Relaxed structures: LiLa2FeO6

In LiLa2FeO6, one La atom in 8 was replaced by K, Ta or Ra. All runs used one cell of 40 atoms, in which the atoms and the lattice relaxed.

K substituting for La in LiLa2FeO6 (R-3), 1 in 8, spin-polarized, not the ground state, relaxed in r2SCAN:
{"group": "R3", "cell": {"a": 10.888, "c": 13.127}, "sites": [["Fe", "3a", 0, 0, 0.5001], ["Fe", "9b", 0.1664, 0.3334, 0.8329], ["K", "3a", 0, 0, 0.2491], ["La", "3a", 0, 0, 0.7506], ["La", "9b", 0.1651, 0.8311, 0.583], ["La", "9b", 0.1664, 0.3336, "1/12"], ["Li", "3a", 0, 0, 0.0046], ["Li", "9b", 0.0047, 0.5015, 0.9991], ["O", "9b", 0.006, 0.2309, 0.7538], ["O", "9b", 0.0079, 0.7353, 0.7517], ["O", "9b", 0.0603, 0.1621, 0.427], ["O", "9b", 0.0659, 0.3889, 0.9133], ["O", "9b", 0.0679, 0.8958, 0.9122], ["O", "9b", 0.0951, 0.677, 0.9118], ["O", "9b", 0.158, 0.0984, 0.5823], ["O", "9b", 0.1833, 0.0699, 0.0814]]}

K substituting for La in LiLa2FeO6 (R-3), 1 in 8, spin-polarized, not the ground state, relaxed in PBEsol:
{"group": "R3", "cell": {"a": 10.829, "c": 12.986}, "sites": [["Fe", "3a", 0, 0, 0.5003], ["Fe", "9b", 0, 0.5002, 0.4997], ["K", "3a", 0, 0, 0.2489], ["La", "3a", 0, 0, 0.7509], ["La", "9b", 0.1646, 0.8305, 0.583], ["La", "9b", 0.1663, 0.3334, 0.0834], ["Li", "3a", 0, 0, 0.004], ["Li", "9b", 0.0041, 0.5012, 0.9993], ["O", "9b", 0.0055, 0.2286, 0.7533], ["O", "9b", 0.0076, 0.733, 0.7509], ["O", "9b", 0.0585, 0.1628, 0.427], ["O", "9b", 0.0637, 0.3871, 0.9137], ["O", "9b", 0.0658, 0.8945, 0.9125], ["O", "9b", 0.0963, 0.6767, 0.9124], ["O", "9b", 0.1582, 0.1008, 0.5832], ["O", "9b", 0.1834, 0.0677, 0.0802]]}

K substituting for La in LiLa2FeO6 (R-3), 1 in 8, spin-polarized, not the ground state, relaxed in r2SCAN+rVV10:
{"group": "R3", "cell": {"a": 10.829, "c": 13.086}, "sites": [["Fe", "3a", 0, 0, 0.5002], ["Fe", "9b", 0.1663, 0.3335, 0.8329], ["K", "3a", 0, 0, 0.249], ["La", "3a", 0, 0, 0.7507], ["La", "9b", 0.1649, 0.8309, 0.5829], ["La", "9b", 0.1665, 0.3338, 0.0833], ["Li", "3a", 0, 0, 0.0051], ["Li", "9b", 0.0054, 0.5019, 0.9989], ["O", "9b", 0.0052, 0.2325, 0.7538], ["O", "9b", 0.0075, 0.7371, 0.7515], ["O", "9b", 0.0626, 0.1628, 0.4267], ["O", "9b", 0.067, 0.3907, 0.9137], ["O", "9b", 0.0691, 0.8979, 0.9123], ["O", "9b", 0.0933, 0.6761, 0.9119], ["O", "9b", 0.1587, 0.0968, 0.5824], ["O", "9b", 0.1822, 0.071, 0.0813]]}

Ta substituting for La in LiLa2FeO6 (R-3), 1 in 8, spin-polarized, not the ground state, relaxed in r2SCAN:
{"group": "R3", "cell": {"a": 10.928, "c": 13.177}, "sites": [["Fe", "3a", 0, 0, 0.5096], ["Fe", "9b", 0.1633, 0.3397, 0.8293], ["La", "3a", 0, 0, 0.7484], ["La", "9b", 0.0124, 0.5053, 0.7513], ["La", "9b", 0.1665, 0.3357, 0.5797], ["Li", "3a", 0, 0, 0.0042], ["Li", "9b", 0.004, 0.5001, 0.0002], ["O", "9b", 0.0031, 0.7157, 0.7626], ["O", "9b", 0.0035, 0.2856, 0.2344], ["O", "9b", 0.0129, 0.2256, 0.7496], ["O", "9b", 0.0394, 0.1493, 0.4165], ["O", "9b", 0.071, 0.8795, 0.9156], ["O", "9b", 0.1588, 0.1124, 0.5843], ["O", "9b", 0.173, 0.681, 0.9173], ["O", "9b", 0.1862, 0.0702, 0.0716], ["Ta", "3a", 0, 0, 0.3004]]}

Ta substituting for La in LiLa2FeO6 (R-3), 1 in 8, spin-polarized, not the ground state, relaxed in PBEsol:
{"group": "R3", "cell": {"a": 10.851, "c": 13.057}, "sites": [["Fe", "3a", 0, 0, 0.5104], ["Fe", "9b", 0.1635, 0.3396, 0.8293], ["La", "3a", 0, 0, 0.7511], ["La", "9b", 0.0135, 0.5055, 0.7508], ["La", "9b", 0.1663, 0.3358, 0.5796], ["Li", "3a", 0, 0, 0.0038], ["Li", "9b", 0.0034, 0.5004, 0.0004], ["O", "9b", 0.0027, 0.2844, 0.2357], ["O", "9b", 0.0029, 0.7158, 0.762], ["O", "9b", 0.0111, 0.2248, 0.7501], ["O", "9b", 0.0396, 0.1492, 0.4163], ["O", "9b", 0.0693, 0.8799, 0.9159], ["O", "9b", 0.1586, 0.1117, 0.5848], ["O", "9b", 0.1708, 0.6803, 0.9164], ["O", "9b", 0.1855, 0.0699, 0.0704], ["Ta", "3a", 0, 0, 0.2991]]}

Ta substituting for La in LiLa2FeO6 (R-3), 1 in 8, spin-polarized, not the ground state, relaxed in r2SCAN+rVV10 (doubtful):
{"group": "R3", "cell": {"a": 10.953, "c": 13.204}, "sites": [["Fe", "3a", 0, 0, 0.5114], ["Fe", "9b", 0.1639, 0.3361, 0.8281], ["La", "3a", 0, 0, 0.7509], ["La", "9b", 0.017, 0.5064, 0.7518], ["La", "9b", 0.1649, 0.3384, 0.5784], ["Li", "3a", 0, 0, 0.0048], ["Li", "9b", 0.0058, 0.5008, 0.0004], ["O", "9b", 0.0018, 0.713, 0.7638], ["O", "9b", 0.0037, 0.2193, 0.7457], ["O", "9b", 0.0345, 0.1465, 0.4196], ["O", "9b", 0.0518, 0.3838, 0.9021], ["O", "9b", 0.069, 0.8814, 0.9148], ["O", "9b", 0.1558, 0.113, 0.5833], ["O", "9b", 0.1669, 0.1635, 0.2521], ["O", "9b", 0.1871, 0.0728, 0.0706], ["Ta", "3a", 0, 0, 0.3004]]}

Ra substituting for La in LiLa2FeO6 (R-3), 1 in 8, spin-polarized, not the ground state, relaxed in r2SCAN:
{"group": "R3", "cell": {"a": 10.95, "c": 13.203}, "sites": [["Fe", "3a", 0, 0, 0.5041], ["Fe", "9b", 0.0048, 0.5024, 0.4988], ["La", "3a", 0, 0, 0.7508], ["La", "9b", 0.0008, 0.5007, 0.7498], ["La", "9b", 0.1648, 0.8311, 0.5832], ["Li", "3a", 0, 0, 0.9993], ["Li", "9b", 0.1657, 0.3341, 0.3338], ["O", "9b", 0.007, 0.2291, 0.7534], ["O", "9b", 0.0079, 0.7344, 0.7513], ["O", "9b", 0.0564, 0.1615, 0.4281], ["O", "9b", 0.0656, 0.8943, 0.9114], ["O", "9b", 0.0663, 0.3875, 0.9133], ["O", "9b", 0.0931, 0.6767, 0.9112], ["O", "9b", 0.1569, 0.1001, 0.5832], ["O", "9b", 0.1842, 0.0694, 0.0813], ["Ra", "3a", 0, 0, 0.2495]]}

Ra substituting for La in LiLa2FeO6 (R-3), 1 in 8, spin-polarized, not the ground state, relaxed in PBEsol:
{"group": "R3", "cell": {"a": 10.884, "c": 13.056}, "sites": [["Fe", "3a", 0, 0, 0.5041], ["Fe", "9b", 0.0048, 0.5026, 0.4989], ["La", "3a", 0, 0, 0.7509], ["La", "9b", 0.0006, 0.5007, 0.7499], ["La", "9b", 0.1651, 0.8313, 0.5832], ["Li", "3a", 0, 0, 0.9999], ["Li", "9b", 0.1656, 0.3335, 0.3336], ["O", "9b", 0.0065, 0.2272, 0.7528], ["O", "9b", 0.0075, 0.7324, 0.7507], ["O", "9b", 0.0552, 0.162, 0.4276], ["O", "9b", 0.0639, 0.8933, 0.912], ["O", "9b", 0.0648, 0.3867, 0.9136], ["O", "9b", 0.0944, 0.6765, 0.9119], ["O", "9b", 0.1574, 0.1023, 0.5837], ["O", "9b", 0.184, 0.0677, 0.0808], ["Ra", "3a", 0, 0, 0.2492]]}

Ra substituting for La in LiLa2FeO6 (R-3), 1 in 8, spin-polarized, not the ground state, relaxed in r2SCAN+rVV10:
{"group": "R3", "cell": {"a": 10.902, "c": 13.151}, "sites": [["Fe", "3a", 0, 0, 0.5041], ["Fe", "9b", 0.0046, 0.5022, 0.4988], ["La", "3a", 0, 0, 0.7509], ["La", "9b", 0.001, 0.5006, 0.7497], ["La", "9b", 0.1646, 0.8309, 0.5832], ["Li", "3a", 0, 0, 0.9991], ["Li", "9b", 0.1658, 0.3344, 0.3338], ["O", "9b", 0.0064, 0.2298, 0.7533], ["O", "9b", 0.0075, 0.7351, 0.7511], ["O", "9b", 0.0576, 0.162, 0.4279], ["O", "9b", 0.0659, 0.8952, 0.9115], ["O", "9b", 0.0668, 0.3883, 0.9136], ["O", "9b", 0.0922, 0.676, 0.9112], ["O", "9b", 0.1575, 0.0995, 0.5834], ["O", "9b", 0.1835, 0.0699, 0.0813], ["Ra", "3a", 0, 0, 0.2497]]}
